Relaxed structures: Ag2SnTe3

Films of Ag2SnTe3 with (100) faces were cut to different thicknesses. Each has the bulk's composition, and bare surfaces. Indices refer to the conventional cell of the ordered crystal (Cmc21). On the hexagonal axes of the simpler crystal in which Ag and Sn aren't told apart, (100) is of the type {11-20}. The in-plane lattice was held at the bulk's, and all atoms relaxed.

Ag2SnTe3 (Cmc21), relaxed in HSE06:
{"group": "Cmc2_1", "cell": {"a": 13.686, "b": 7.91, "c": 7.507}, "sites": [["Ag", "8b", 0.1654, 0.1616, 0.001], ["Sn", "4a", 0, 0.3294, 0.4776], ["Te", "4a", 0, 0.3322, 0.8591], ["Te", "8b", 0.1673, 0.1712, 0.3727]]}

Ag2SnTe3 (Cmc21), relaxed in r2SCAN+D3(BJ):
{"group": "Cmc2_1", "cell": {"a": 13.55, "b": 7.822, "c": 7.47}, "sites": [["Ag", "8b", 0.1654, 0.1618, 0.9983], ["Sn", "4a", 0, 0.3294, 0.522], ["Te", "4a", 0, 0.3273, 0.1389], ["Te", "8b", 0.1691, 0.1695, 0.6291]]}

The (100) surface of Ag2SnTe3 (Cmc21), 6.7 Å film, relaxed in HSE06:
12
Lattice="7.9116 0 0 0 7.5077 0 0 0 17.6016" pbc="T T F"
Te 5.468 0.999 6.413
Te 2.443 4.753 6.413
Ag 4.826 3.567 7.079
Ag 3.085 7.321 7.079
Sn 6.564 0.308 8.801
Te 1.329 1.19 8.801
Sn 1.348 4.061 8.801
Te 6.582 4.944 8.801
Ag 4.826 3.567 10.523
Ag 3.085 7.321 10.523
Te 5.468 0.999 11.188
Te 2.443 4.753 11.188

The (100) surface of Ag2SnTe3 (Cmc21), 6.7 Å film, relaxed in PBEsol:
12
Lattice="7.7756 0 0 0 7.4207 0 0 0 17.6016" pbc="T T F"
Te 5.34 1.019 6.402
Te 2.436 4.73 6.402
Ag 4.713 3.509 7.166
Ag 3.062 7.22 7.166
Sn 6.421 0.304 8.801
Te 1.341 1.145 8.801
Sn 1.355 4.014 8.801
Te 6.434 4.855 8.801
Ag 4.713 3.509 10.436
Ag 3.062 7.22 10.436
Te 5.34 1.019 11.199
Te 2.436 4.73 11.199

The (100) surface of Ag2SnTe3 (Cmc21), 6.7 Å film, relaxed in r2SCAN:
12
Lattice="7.8802 0 0 0 7.5126 0 0 0 17.6016" pbc="T T F"
Te 5.44 1.023 6.409
Te 2.44 4.779 6.409
Ag 4.762 3.547 7.157
Ag 3.119 7.303 7.157
Sn 6.537 0.309 8.801
Te 1.345 1.187 8.801
Sn 1.343 4.065 8.801
Te 6.535 4.943 8.801
Ag 4.762 3.547 10.444
Ag 3.119 7.303 10.444
Te 5.44 1.023 11.193
Te 2.44 4.779 11.193

The (100) surface of Ag2SnTe3 (Cmc21), 13.5 Å film, relaxed in HSE06:
24
Lattice="7.9116 0 0 0 7.5077 0 0 0 24.3461" pbc="T T F"
Te 5.456 0.947 6.365
Te 2.456 4.7 6.365
Ag 4.821 3.505 7.068
Ag 3.09 7.259 7.068
Sn 6.562 0.24 8.739
Sn 1.349 3.994 8.739
Te 1.325 1.128 8.78
Te 6.586 4.882 8.78
Ag 2.687 0.044 11.02
Te 5.316 1.011 11.041
Ag 5.224 3.798 11.02
Te 2.595 4.765 11.041
Ag 6.643 0.044 13.326
Te 1.36 1.011 13.305
Ag 1.269 3.798 13.326
Te 6.551 4.765 13.305
Sn 2.607 0.24 15.607
Te 5.281 1.128 15.566
Sn 5.305 3.994 15.607
Te 2.63 4.882 15.566
Ag 0.866 3.505 17.278
Ag 7.046 7.259 17.278
Te 1.5 0.947 17.981
Te 6.411 4.7 17.981

The (100) surface of Ag2SnTe3 (Cmc21), 13.5 Å film, relaxed in PBEsol:
24
Lattice="7.7756 0 0 0 7.4207 0 0 0 24.3461" pbc="T T F"
Te 5.367 0.96 6.451
Te 2.409 4.67 6.451
Ag 4.658 3.421 7.201
Ag 3.117 7.132 7.201
Te 1.357 1.082 8.787
Te 6.418 4.792 8.787
Sn 6.434 0.237 8.856
Sn 1.341 3.947 8.856
Ag 2.613 0.056 10.993
Ag 5.163 3.766 10.993
Te 5.169 1.041 11.154
Te 2.606 4.751 11.154
Te 1.282 1.041 13.192
Te 6.494 4.751 13.192
Ag 6.501 0.056 13.353
Ag 1.275 3.766 13.353
Sn 2.546 0.237 15.49
Sn 5.229 3.947 15.49
Te 5.245 1.082 15.559
Te 2.53 4.792 15.559
Ag 0.77 3.421 17.145
Ag 7.005 7.132 17.145
Te 1.479 0.96 17.895
Te 6.297 4.67 17.895

The (100) surface of Ag2SnTe3 (Cmc21), 13.5 Å film, relaxed in r2SCAN:
24
Lattice="7.8802 0 0 0 7.5126 0 0 0 24.3461" pbc="T T F"
Te 5.446 0.966 6.388
Te 2.434 4.723 6.388
Ag 4.734 3.473 7.144
Ag 3.146 7.229 7.144
Sn 6.542 0.24 8.776
Te 1.353 1.12 8.771
Sn 1.338 3.996 8.776
Te 6.527 4.876 8.771
Ag 2.677 0.049 10.999
Ag 5.203 3.806 10.999
Te 5.285 1.032 11.082
Te 2.595 4.788 11.082
Ag 6.618 0.049 13.347
Te 1.345 1.032 13.264
Ag 1.263 3.806 13.347
Te 6.535 4.788 13.264
Sn 2.602 0.24 15.57
Te 5.293 1.12 15.575
Sn 5.278 3.996 15.57
Te 2.587 4.876 15.575
Ag 0.794 3.473 17.202
Ag 7.086 7.229 17.202
Te 1.506 0.966 17.958
Te 6.374 4.723 17.958

The (100) surface of Ag2SnTe3 (Cmc21), 20.2 Å film, relaxed in HSE06:
36
Lattice="7.9116 0 0 0 7.5077 0 0 0 31.0907" pbc="T T F"
Te 5.458 0.929 6.318
Te 2.454 4.683 6.318
Ag 4.818 3.486 7.018
Ag 3.094 7.24 7.018
Sn 6.562 0.225 8.694
Te 1.324 1.112 8.726
Sn 1.35 3.979 8.694
Te 6.587 4.866 8.726
Ag 2.685 0.029 10.962
Te 5.314 0.995 10.993
Ag 5.226 3.783 10.962
Te 2.598 4.749 10.993
Ag 6.643 0.025 13.278
Te 1.363 0.987 13.254
Ag 1.268 3.779 13.278
Te 6.549 4.741 13.254
Sn 2.613 0.202 15.545
Te 5.289 1.093 15.545
Sn 5.299 3.956 15.545
Te 2.622 4.847 15.545
Ag 6.643 0.025 17.812
Te 1.363 0.987 17.837
Ag 1.268 3.779 17.812
Te 6.549 4.741 17.837
Ag 2.685 0.029 20.129
Te 5.314 0.995 20.097
Ag 5.226 3.783 20.129
Te 2.598 4.749 20.097
Sn 6.562 0.225 22.397
Te 1.324 1.112 22.365
Sn 1.35 3.979 22.397
Te 6.587 4.866 22.365
Ag 4.818 3.486 24.073
Ag 3.094 7.24 24.073
Te 5.458 0.929 24.773
Te 2.454 4.683 24.773

The (100) surface of Ag2SnTe3 (Cmc21), 20.2 Å film, relaxed in PBEsol:
36
Lattice="7.7756 0 0 0 7.4207 0 0 0 31.0907" pbc="T T F"
Te 5.36 0.947 6.44
Te 2.416 4.658 6.44
Ag 4.671 3.417 7.197
Ag 3.104 7.127 7.197
Sn 6.433 0.22 8.841
Te 1.359 1.063 8.807
Sn 1.342 3.93 8.841
Te 6.417 4.773 8.807
Ag 2.61 0.043 11.018
Ag 5.166 3.753 11.018
Te 5.169 1.025 11.138
Te 2.607 4.735 11.138
Te 1.304 0.996 13.243
Te 6.471 4.706 13.243
Ag 6.519 0.02 13.305
Ag 1.257 3.73 13.305
Sn 2.566 0.186 15.545
Te 5.271 1.03 15.545
Sn 5.21 3.896 15.545
Te 2.504 4.74 15.545
Ag 6.519 0.02 17.785
Te 1.304 0.996 17.848
Ag 1.257 3.73 17.785
Te 6.471 4.706 17.848
Te 5.169 1.025 19.952
Te 2.607 4.735 19.952
Ag 2.61 0.043 20.073
Ag 5.166 3.753 20.073
Sn 6.433 0.22 22.25
Sn 1.342 3.93 22.25
Te 1.359 1.063 22.283
Te 6.417 4.773 22.283
Ag 4.671 3.417 23.893
Ag 3.104 7.127 23.893
Te 5.36 0.947 24.65
Te 2.416 4.658 24.65

The (100) surface of Ag2SnTe3 (Cmc21), 20.2 Å film, relaxed in r2SCAN:
36
Lattice="7.8802 0 0 0 7.5126 0 0 0 31.0907" pbc="T T F"
Te 5.437 0.951 6.344
Te 2.443 4.707 6.344
Ag 4.747 3.463 7.105
Ag 3.134 7.22 7.105
Sn 6.535 0.225 8.731
Te 1.347 1.105 8.738
Sn 1.345 3.982 8.731
Te 6.533 4.861 8.738
Ag 2.669 0.033 10.965
Te 5.277 1.015 11.035
Ag 5.212 3.789 10.965
Te 2.603 4.772 11.035
Te 1.351 0.997 13.244
Te 6.529 4.754 13.244
Ag 6.62 0.02 13.28
Ag 1.26 3.776 13.28
Sn 2.605 0.192 15.545
Te 5.303 1.073 15.545
Sn 5.276 3.949 15.545
Te 2.577 4.829 15.545
Ag 6.62 0.02 17.81
Te 1.351 0.997 17.847
Ag 1.26 3.776 17.81
Te 6.529 4.754 17.847
Ag 2.669 0.033 20.125
Te 5.277 1.015 20.055
Ag 5.212 3.789 20.125
Te 2.603 4.772 20.055
Sn 6.535 0.225 22.359
Te 1.347 1.105 22.353
Sn 1.345 3.982 22.359
Te 6.533 4.861 22.353
Ag 4.747 3.463 23.986
Ag 3.134 7.22 23.986
Te 5.437 0.951 24.747
Te 2.443 4.707 24.747

The (100) surface of Ag2SnTe3 (Cmc21), 20.2 Å film, relaxed in r2SCAN+D3(BJ):
36
Lattice="7.8212 0 0 0 7.4697 0 0 0 31.0907" pbc="T T F"
Te 5.412 0.944 6.374
Te 2.409 4.679 6.374
Ag 4.708 3.443 7.153
Ag 3.113 7.178 7.153
Sn 6.486 0.229 8.768
Te 1.347 1.1 8.785
Sn 1.335 3.963 8.768
Te 6.474 4.835 8.785
Ag 2.653 0.029 10.996
Ag 5.168 3.763 10.996
Te 5.24 1.011 11.071
Te 2.582 4.746 11.071
Ag 6.571 0.015 13.3
Te 1.34 0.993 13.252
Ag 1.251 3.75 13.3
Te 6.481 4.728 13.252
Sn 2.587 0.193 15.545
Te 5.272 1.068 15.545
Sn 5.234 3.928 15.545
Te 2.549 4.803 15.545
Ag 6.571 0.015 17.791
Te 1.34 0.993 17.839
Ag 1.251 3.75 17.791
Te 6.481 4.728 17.839
Te 5.24 1.011 20.02
Te 2.582 4.746 20.02
Ag 2.653 0.029 20.094
Ag 5.168 3.763 20.094
Sn 6.486 0.229 22.322
Te 1.347 1.1 22.305
Sn 1.335 3.963 22.322
Te 6.474 4.835 22.305
Ag 4.708 3.443 23.937
Ag 3.113 7.178 23.937
Te 5.412 0.944 24.716
Te 2.409 4.679 24.716
